Monoclinic AuAgBiSe3 from first principles

The starting structure is a calculated one from the Alexandria database (agm005033485).

Our DFT code relaxed the cell in PBEsol, with our DFT code's soft PAW datasets, plane waves to 420 eV, Gaussian smearing of 0.1 eV. That geometry also served for the hybrid HSE06 (our DFT code). A copy was also relaxed with the machine-learned potential PET-OMAD-S.

Computing times, on virtual CPUs of a shared AMD EPYC server
Method | k-points | One run
PBEsol (our DFT code) | 4×8×4 | 93 s on 1 CPU
r2SCAN (VASP) | 4×8×4 | not given
MS-B86bl (VASP) | 4×8×4 | not given
HSE06 (our DFT code) | 4×8×4 | 1.7 min on 8 CPUs
PET-OMAD-S | n/a | under 1 s on 1 CPU
One run is the wall time to compute the 12-atom cell from scratch, at fixed geometry with those k-points, plus any analysis of its bands, orbitals and charges, which differs between methods.

HSE06 tends to make a metal's bands too wide and its moments too large, so a GGA is often nearer to measurement. The density of states is a broadened average over interpolated bands, and can be 20% or more from the value at the Fermi level itself.

The crystal is monoclinic (P21/m). Its primitive cell in POSCAR format:
AuAgBiSe3
1.0
7.952 0 0.1974
0 4.0962 0
-1.5935 0 8.7477
Se Ag Au Bi
6 2 2 2
Direct
0.0912 0.75 0.8624
0.9088 0.25 0.1376
0.2076 0.75 0.4563
0.7924 0.25 0.5437
0.6103 0.75 0.8592
0.3897 0.25 0.1408
0.1518 0.75 0.1603
0.8482 0.25 0.8397
0.6113 0.75 0.5137
0.3887 0.25 0.4863
0.6617 0.75 0.1764
0.3383 0.25 0.8236

At 0 K, PBEsol finds no imaginary vibration at the zone centre.

Formation energy (eV/atom): PBEsol gives −0.128, PET-OMAD-S gives −0.119
Volume per atom (Å³): PBEsol gives 23.85, PET-OMAD-S gives 23.42
Bulk modulus (GPa): PBEsol gives 37, PET-OMAD-S gives 39
Density of states within 0.4 eV of E_F (states/eV per atom): PBEsol gives 0.39, HSE06 gives 0.34
Shear modulus (GPa): PBEsol gives 9, PET-OMAD-S gives 14
Debye temperature from elasticity (K): PBEsol gives 119, PET-OMAD-S gives 145
Highest phonon at Γ (cm⁻¹): PBEsol gives 217, PET-OMAD-S gives 206

It has no band gap in PBEsol. It has none in HSE06 either.